Tetragonal Sr4Al2TaNbO12 from first principles

This crystal was derived from Ba2AlTaO6 (P4/mmm; itself made from BaSnO3 by substitution) by replacing 50% of the Ta by Nb in an ordered pattern, then replacing Ba by Sr.

How was it computed?
Structure relaxed by PBE in our DFT code. Also run on that structure: the hybrid HSE06@PBE (GPAW).

Computing times, on virtual CPUs of a shared Intel Xeon (Granite Rapids) server
Method | k-points | One run
PBE (our DFT code) | 4×4×4 | 20 s on 1 CPU
r2SCAN+rVV10 (our DFT code) | 4×4×4 | 57 s on 1 CPU
HSE06@PBE (GPAW) | 2×2×2 | not given
One run is the wall time to compute the 20-atom cell from scratch, at fixed geometry with those k-points, plus any analysis of its bands, orbitals and charges, which differs between methods.

A machine-learned potential finds that this structure, once disturbed, distorts and gains at least 17 meV per atom.

Where are the atoms?
The crystal is tetragonal (I4/mmm). Its primitive cell in POSCAR format:
Sr4Al2TaNbO12
1.0
-3.9588 3.9588 0
-3.9588 -3.9588 0
3.9588 0 7.8745
O Al Sr Nb Ta
12 2 4 1 1
Direct
0.75 0.75 0
0.25 0.25 0
0.25 0.75 0
0.75 0.25 0
0.125 0.125 0.2501
0.6247 0.6247 0.2495
0.9999 0.9999 0.5
0.5001 0.5001 0.5
0.5001 0.9999 0.5
0.9999 0.5001 0.5
0.375 0.375 0.7499
0.8753 0.8753 0.7505
0.9998 0.9998 0.9995
0.5002 0.5002 0.0005
0.1081 0.6081 0.2163
0.6081 0.1081 0.2163
0.3919 0.8919 0.7837
0.8919 0.3919 0.7837
0.25 0.25 0.5
0.75 0.75 0.5

What is known of its stability?
At 0 K, PBE finds it unstable, with imaginary vibration at the zone centre (down to 149i cm⁻¹).

What does the calculation predict?
Band gap (eV): PBE gives 0.84, HSE06@PBE gives 2.77
Formation energy (eV/atom): PBE gives −2.973
Volume per atom (Å³): PBE gives 12.34
Bulk modulus (GPa): PBE gives 165

In PBE the gap is direct; the valence edge is mainly O p; the conduction edge is mainly Nb d and Ta d.